Crystal record: Ge3ZnO4 (Pm)

Ge3ZnO4 was modelled from Sn3ZnO4 (Pm; itself made from SnO by substitution) by replacing Sn by Ge.

How was it computed?
Our DFT code relaxed the cell in rVV10, with our DFT code's soft PAW datasets, plane waves to 420 eV, Gaussian smearing of 0.02 eV. That geometry also served for the hybrid HSE06 (VASP). A copy was also relaxed with r2SCAN+rVV10 (our DFT code).

Computing times, on virtual CPUs of a shared AMD EPYC server
Method | k-points | One run
rVV10 (our DFT code) | 6×8×3 | 36 s on 1 CPU
r2SCAN+rVV10 (our DFT code) | 6×8×3 | 52 s on 1 CPU
DD-RSH-CAM (our DFT code) | 3×4×2 | 66 s on 1 CPU
HSE06 (VASP) | 3×4×2 | not given
One run is the wall time to compute the 8-atom cell from scratch, at fixed geometry with those k-points, plus any analysis of its bands, orbitals and charges, which differs between methods. One run of DD-RSH-CAM (our DFT code) leaves out the run for its permittivity.

The geometry comes from the rVV10 functional, which tends to make lattice constants too large, by up to about 3%.

Where are the atoms?
The crystal is monoclinic, Pm (No. 6), with a = 4.447 Å, b = 3.171 Å, c = 9.274 Å, β = 100.1°. Its sites are O 1a (0.696, 0, 0.601), 1b (0.017, 1/2, 0.841), 1a (0.108, 0, 0.097), 1b (0.169, 1/2, 0.355); Zn 1b (0.529, 1/2, 0.502); Ge 1a (0.731, 0, 0.810), 1b (0.321, 1/2, 0.021), 1a (0.930, 0, 0.273).

What does the calculation predict?
Property | Method and value
Band gap (eV) | rVV10 gives 1.26, HSE06 gives 1.94, r2SCAN+rVV10 gives 1.04
Formation energy (eV/atom) | rVV10 gives −1.281, r2SCAN+rVV10 gives −1.239
Volume per atom (Å³) | rVV10 gives 16.10, r2SCAN+rVV10 gives 14.82
Bulk modulus (GPa) | rVV10 gives 29
Harmonic-mean electron mass (m_e) | rVV10 gives 0.557, r2SCAN+rVV10 gives 0.438
Harmonic-mean hole mass (m_e) | rVV10 gives 0.73, r2SCAN+rVV10 gives 0.63

In rVV10 the gap is indirect; the valence edge is mainly O p and Ge s. LDA in the program VASP disagrees on the band gap, giving 0.37 eV.

What is known of its stability?
At 0 K, rVV10 finds no imaginary vibration at the zone centre, though r2SCAN+rVV10 finds it unstable against strain.